Relaxed structures: Cd4Zn3S6Se

One point defect at a time was put into Cd4Zn3S6Se: Se-on-S antisite (site 1 of 6); Cd vacancy (site 1 of 4); Cd vacancy (site 2 of 4). The perfect cell has 42 atoms. Its lattice was held, and the atoms relaxed.

Cd4Zn3S6Se (R3m), relaxed in r2SCAN:
{"group": "R3m", "cell": {"a": 4.013, "c": 70.004}, "sites": [["Cd", "3a", 0, 0, 0.003], ["Cd", "3a", 0, 0, 0.139], ["Cd", "3a", 0, 0, 0.2863], ["Cd", "3a", 0, 0, 0.5696], ["S", "3a", 0, 0, 0.1029], ["S", "3a", 0, 0, 0.2503], ["S", "3a", 0, 0, 0.3931], ["S", "3a", 0, 0, 0.5334], ["S", "3a", 0, 0, 0.6835], ["S", "3a", 0, 0, 0.9669], ["Se", "3a", 0, 0, 0.8221], ["Zn", "3a", 0, 0, 0.4264], ["Zn", "3a", 0, 0, 0.7166], ["Zn", "3a", 0, 0, 0.857]]}

A neutral Se-on-S antisite (site 1 of 6) in Cd4Zn3S6Se (R3m), 42-atom cell, relaxed in r2SCAN:
42
Lattice="6.02 -3.4756 0 -6.02 -3.4756 0 2.0067 -1.1585 -23.3347" pbc="T T T"
Cd 4.013 -4.634 -23.122
Cd 2.006 -1.158 -23.122
Cd 0 -4.634 -23.013
S -2.026 -3.465 -22.13
S 2.026 -3.465 -22.13
S 6.02 -3.498 -22.13
Zn -2.016 -3.47 -19.811
Zn 2.015 -3.47 -19.811
Zn 6.02 -3.486 -19.811
S -2.002 -5.79 -19.136
S 2.001 -5.79 -19.136
S 0 -2.323 -19.136
Zn -2.005 -5.792 -16.809
Zn 2.005 -5.792 -16.809
Zn 0 -2.319 -16.809
S 0 -4.634 -16.123
S 4.013 -4.634 -16.128
S 2.006 -1.158 -16.128
Cd 0.001 -4.635 -13.602
Cd 4.013 -4.633 -13.607
Cd 2.006 -1.159 -13.607
Se -2.008 -3.475 -12.462
Se 2.008 -3.475 -12.459
Se 6.02 -3.477 -12.459
Zn -2.007 -3.476 -10.028
Zn 2.007 -3.476 -10.024
Zn 6.02 -3.476 -10.024
S -2.006 -5.791 -9.351
S 2.008 -5.794 -9.351
S -0.001 -2.318 -9.351
Cd -2.006 -5.788 -6.82
Cd 2.011 -5.795 -6.82
Cd -0.004 -2.32 -6.82
S 0.007 -4.638 -5.848
S 4.014 -4.627 -5.848
S 2 -1.163 -5.848
Cd 0.057 -4.667 -3.332
Cd 4.013 -4.568 -3.332
Cd 1.949 -1.192 -3.332
Se -2.007 -3.476 -2.296
S 2.007 -3.476 -2.308
S 6.02 -3.476 -2.308

A neutral Se-on-S antisite (site 1 of 6) in Cd4Zn3S6Se (R3m), 42-atom cell, relaxed in PBEsol:
42
Lattice="5.9745 -3.4494 0 -5.9745 -3.4494 0 1.9915 -1.1498 -23.1324" pbc="T T T"
Cd 3.983 -4.599 -22.927
Cd 1.991 -1.15 -22.927
Cd 0 -4.599 -22.817
S 5.974 -3.471 -21.947
S -2.011 -3.438 -21.947
S 2.01 -3.438 -21.947
Zn 5.974 -3.459 -19.64
Zn -2 -3.444 -19.64
Zn 1.999 -3.444 -19.64
S -1.987 -5.746 -18.975
S 1.986 -5.746 -18.975
S -0.001 -2.305 -18.975
Zn -1.99 -5.748 -16.658
Zn 1.989 -5.748 -16.658
Zn -0.001 -2.301 -16.658
S 0 -4.599 -15.982
S 3.983 -4.599 -15.988
S 1.991 -1.15 -15.988
Cd 0.001 -4.6 -13.486
Cd 3.983 -4.598 -13.491
Cd 1.991 -1.151 -13.491
Se -1.992 -3.449 -12.353
Se 5.975 -3.451 -12.349
Se 1.993 -3.449 -12.349
Zn -1.991 -3.449 -9.93
Zn 1.992 -3.449 -9.925
Zn 5.975 -3.45 -9.925
S -1.991 -5.747 -9.266
S 1.993 -5.75 -9.266
S -0.001 -2.301 -9.266
Cd 1.996 -5.752 -6.756
Cd -1.991 -5.744 -6.756
Cd -0.004 -2.303 -6.756
S 0.007 -4.603 -5.798
S 3.983 -4.592 -5.798
S 1.985 -1.154 -5.798
Cd 0.059 -4.633 -3.305
Cd 3.983 -4.532 -3.305
Cd 1.933 -1.184 -3.305
Se -1.991 -3.449 -2.281
S 1.992 -3.449 -2.292
S 5.974 -3.449 -2.292

A neutral Cd vacancy (site 1 of 4) in Cd4Zn3S6Se (R3m), 42-atom cell, spin-polarized, relaxed in r2SCAN:
41
Lattice="6.02 -3.4756 0 -6.02 -3.4756 0 2.0067 -1.1585 -23.3347" pbc="T T T"
Cd -0.001 -4.634 -23.04
Cd 4.012 -4.634 -23.04
S -2.147 -3.556 -22.248
S 6.159 -3.556 -22.247
S 2.006 -3.314 -22.248
Zn -2.018 -3.482 -19.962
Zn 2.006 -3.463 -19.962
Zn 6.03 -3.482 -19.962
S 2.006 -5.781 -19.207
S -0.01 -2.322 -19.207
S 4.023 -2.322 -19.207
Zn 2.006 -5.787 -16.895
Zn -0.005 -2.32 -16.895
Zn 4.018 -2.32 -16.895
S 0 -4.634 -16.154
S 4.013 -4.634 -16.154
S 2.006 -1.158 -16.167
Cd 2.007 -1.159 -13.655
Cd 0 -4.634 -13.642
Cd 4.013 -4.634 -13.642
Se -2.009 -3.477 -12.449
Se 2.007 -3.472 -12.449
Se 6.023 -3.477 -12.449
Zn -2.007 -3.476 -9.975
Zn 2.007 -3.475 -9.975
Zn 6.021 -3.476 -9.975
S 2.007 -5.792 -9.305
S 0 -2.318 -9.305
S 4.014 -2.318 -9.305
Cd 2.005 -5.794 -6.731
Cd 0 -2.315 -6.731
Cd 4.016 -2.319 -6.731
S 0 -4.633 -5.767
S 4.012 -4.635 -5.767
S 2.008 -1.16 -5.767
Cd 0 -4.725 -3.193
Cd 4.092 -4.589 -3.193
Cd 1.929 -1.114 -3.194
S -2.007 -3.476 -2.291
S 2.007 -3.476 -2.291
S 6.02 -3.476 -2.123

A neutral Cd vacancy (site 1 of 4) in Cd4Zn3S6Se (R3m), 42-atom cell, spin-polarized, relaxed in PBEsol:
41
Lattice="5.9745 -3.4494 0 -5.9745 -3.4494 0 1.9915 -1.1498 -23.1324" pbc="T T T"
Cd -0.001 -4.599 -22.834
Cd 3.983 -4.599 -22.834
S -2.152 -3.541 -22.084
S 6.135 -3.542 -22.083
S 1.991 -3.264 -22.084
Zn -2.002 -3.454 -19.807
Zn 5.983 -3.454 -19.807
Zn 1.991 -3.438 -19.807
S 1.991 -5.737 -19.058
S -0.011 -2.305 -19.058
S 3.992 -2.305 -19.058
Zn 1.991 -5.742 -16.754
Zn -0.006 -2.302 -16.754
Zn 3.988 -2.302 -16.754
S -0.001 -4.599 -16.02
S 3.982 -4.599 -16.02
S 1.991 -1.149 -16.035
Cd 0 -4.6 -13.529
Cd 3.984 -4.599 -13.529
Cd 1.992 -1.15 -13.544
Se -1.995 -3.451 -12.34
Se 5.978 -3.451 -12.34
Se 1.992 -3.446 -12.34
Zn -1.992 -3.45 -9.877
Zn 5.976 -3.45 -9.876
Zn 1.992 -3.449 -9.877
S 1.993 -5.748 -9.212
S 0 -2.301 -9.212
S 3.984 -2.3 -9.212
Cd 1.991 -5.75 -6.661
Cd 0 -2.299 -6.661
Cd 3.985 -2.301 -6.661
S 0 -4.599 -5.703
S 3.983 -4.599 -5.703
S 1.992 -1.15 -5.704
Cd 0 -4.695 -3.153
Cd 4.066 -4.551 -3.153
Cd 1.909 -1.102 -3.154
S -1.991 -3.45 -2.269
S 1.992 -3.449 -2.269
S 5.975 -3.45 -2.068

A neutral Cd vacancy (site 2 of 4) in Cd4Zn3S6Se (R3m), 42-atom cell, spin-polarized, relaxed in r2SCAN:
41
Lattice="6.02 -3.4756 0 -6.02 -3.4756 0 2.0067 -1.1585 -23.3347" pbc="T T T"
Cd -4.014 -4.628 -23.253
Cd 0.004 -4.637 -23.253
Cd 4.008 -4.637 -23.253
S -2.001 -3.479 -22.214
S 2.006 -3.469 -22.215
S 6.014 -3.479 -22.215
Zn -2.004 -3.477 -19.902
Zn 2.006 -3.472 -19.902
Zn 6.017 -3.477 -19.902
S 2.006 -5.793 -19.189
S 0 -2.317 -19.182
S 4.013 -2.317 -19.182
Zn 2.006 -5.792 -16.864
Zn 0 -2.317 -16.859
Zn 4.013 -2.317 -16.859
S -4.014 -4.633 -16.137
S 0 -4.634 -16.136
S 4.012 -4.634 -16.137
Cd 0.001 -4.635 -13.612
Cd 4.013 -4.635 -13.614
Cd 2.007 -1.158 -13.614
Se -2.006 -3.476 -12.424
Se 2.007 -3.475 -12.424
Se 6.02 -3.477 -12.424
Zn 0.001 -6.95 -9.929
Zn -2.004 -3.477 -9.929
Zn 2.006 -3.477 -9.929
S 2.008 -5.793 -9.282
S 0.001 -2.317 -9.281
S 4.014 -2.318 -9.281
Cd -1.93 -5.749 -6.682
Cd 1.931 -5.749 -6.683
Cd 0 -2.406 -6.682
S 4.014 -4.634 -5.788
S 2.007 -1.159 -5.788
S 0 -4.634 -5.622
Cd 4.013 -4.634 -3.199
Cd 2.006 -1.158 -3.199
S -0.001 -6.788 -2.401
S -1.866 -3.557 -2.401
S 1.865 -3.557 -2.401

A neutral Cd vacancy (site 2 of 4) in Cd4Zn3S6Se (R3m), 42-atom cell, spin-polarized, relaxed in PBEsol:
41
Lattice="5.9745 -3.4494 0 -5.9745 -3.4494 0 1.9915 -1.1498 -23.1324" pbc="T T T"
Cd -3.983 -4.593 -23.074
Cd 0.004 -4.602 -23.073
Cd 3.978 -4.602 -23.074
S -1.985 -3.453 -22.044
S 5.968 -3.453 -22.044
S 1.991 -3.442 -22.044
Zn -1.989 -3.451 -19.741
Zn 5.97 -3.451 -19.741
Zn 1.991 -3.445 -19.741
S 1.991 -5.748 -19.035
S -0.001 -2.299 -19.027
S 3.982 -2.299 -19.027
Zn 1.99 -5.748 -16.718
Zn -0.001 -2.299 -16.712
Zn 3.982 -2.299 -16.712
S -3.984 -4.598 -15.999
S 0 -4.599 -15.997
S 3.981 -4.599 -15.999
Cd -3.983 -4.598 -13.497
Cd 0.001 -4.6 -13.494
Cd 3.982 -4.6 -13.497
Se 5.974 -3.451 -12.309
Se -1.992 -3.449 -12.31
Se 1.992 -3.448 -12.309
Zn 0.001 -6.898 -9.826
Zn -1.99 -3.45 -9.826
Zn 1.991 -3.45 -9.826
S 1.992 -5.749 -9.183
S 0.001 -2.3 -9.183
S 3.984 -2.3 -9.183
Cd -1.909 -5.703 -6.607
Cd 1.912 -5.703 -6.608
Cd 0.001 -2.394 -6.607
S 3.984 -4.6 -5.726
S 1.993 -1.15 -5.726
S 0.002 -4.6 -5.532
Cd 3.983 -4.599 -3.155
Cd 1.992 -1.149 -3.155
S 0 -6.708 -2.403
S -1.826 -3.545 -2.402
S 1.826 -3.545 -2.403
